Crystal record: K2CrMnF10 (Pmc21)

The starting structure is that of RbCrF5 (Pmc21), with the Cr on one of its sites replaced by Mn, and Rb replaced by K.

Method
VASP relaxed the atoms and the lattice in PBE+U, with PBE PAW potentials (F, K_sv, Cr_pv, Mn_pv), a 520 eV cutoff, Gaussian smearing of 0.05 eV, U = 3.7 eV on Cr d, U = 3.9 eV on Mn d and 4×3×2 k-points along the computed cell's own vectors. r2SCAN was run once at that geometry, with no U, from the same starting spins. Its potential for Cr has the 3p shell in the core. The spins are collinear and spin–orbit coupling is left out, so no moment has an orbital part. An atom's moment is the part within a sphere round it, so the atoms' moments needn't add up to the cell's. In a test, such moments on V to Ni lay typically 0.2 to 0.4 μB from measured ordered moments. In a test, a search of spin orders like the one below ended with antiparallel spins for three in four known antiferromagnets, and with parallel ones for seven in eight ferromagnets.

Computing times, on virtual CPUs of a shared Intel Xeon server
Method | k-points | Work | Runs | Total CPU time
PBE+U (VASP) | 4×3×2 | 1 cell of 28 atoms, relaxed | 6 | 8.2 h
r2SCAN (VASP) | 4×3×2 | 1 cell of 28 atoms, fixed geometry | 1 | 3.1 h
A total includes any relaxation, mostly from another method's geometry, and further runs for band edges, spin states, other properties or references, whose cells and meshes can differ.

The PBE+U formation energy is against the pure elements, each relaxed by the same method but with no U on Cr or Mn. It includes the fitted corrections of Wang et al. (2021) that the Materials Project uses: −0.462 eV for each F, −1.999 eV for each Cr and −1.668 eV for each Mn. In a test on known compounds, such values lay typically 0.05 eV per atom from measured enthalpies, and over 0.18 in one case of ten. It doesn't show whether the crystal is stable against other compounds.

Structure
The crystal is orthorhombic, Pmc21 (No. 26), with a = 5.487 Å, b = 7.620 Å, c = 10.441 Å. These and the sites are of the conventional cell, and the computed one has 28 atoms.

Element | Site | Position | Spin moment in PBE+U (μB) | Spin moment in r2SCAN (μB)
F | 4c | 0.2662, 0.4484, 0.4294 | 0.00 | 0.02
F | 4c | 0.2441, 0.6816, 0.2344 | −0.01 | 0.01
F | 4c | 0.2344, 0.0313, 0.2377 | −0.01 | 0.02
F | 2b | 1/2, 0.2446, 0.9420 | −0.02 | −0.02
F | 2b | 1/2, 0.4063, 0.2105 | −0.03 | −0.03
F | 2a | 0, 0.1464, 0.5669 | 0.01 | 0.04
F | 2a | 0, 0.1457, 0.9132 | 0.02 | 0.05
K | 2b | 1/2, 0.1074, 0.4748 | 0.00 | 0.00
K | 2a | 0, 0.3534, 0.1195 | 0.00 | 0.00
Cr | 2b | 1/2, 0.5637, 0.3413 | 2.02 | 1.96
Mn | 2a | 0, 0.1349, 0.7403 | 2.95 | 2.80

Results
Net spin moment of the 28-atom cell: PBE+U gives 10.00 μB, r2SCAN gives 10.00 μB
Formation energy: PBE+U gives −2.824 eV/atom
Volume: PBE+U gives 15.59 Å³ per atom

In PBE+U the state given has parallel spins, and a gap at the computed k-points. Its spins started with sizes of 4 μB on Cr and 5 μB on Mn. The crystal was first relaxed from a start with parallel spins, and two other patterns of signs were then tried at that geometry. The first state is the one given. The nearest other had antiparallel spins that cancel, and lay within 1 meV per atom of Cr or Mn of it, above or below. So small a difference leaves the true order open. The relaxation kept the symmetry of the atoms and their starting spins. Any distortions of under 0.02 Å were then averaged out.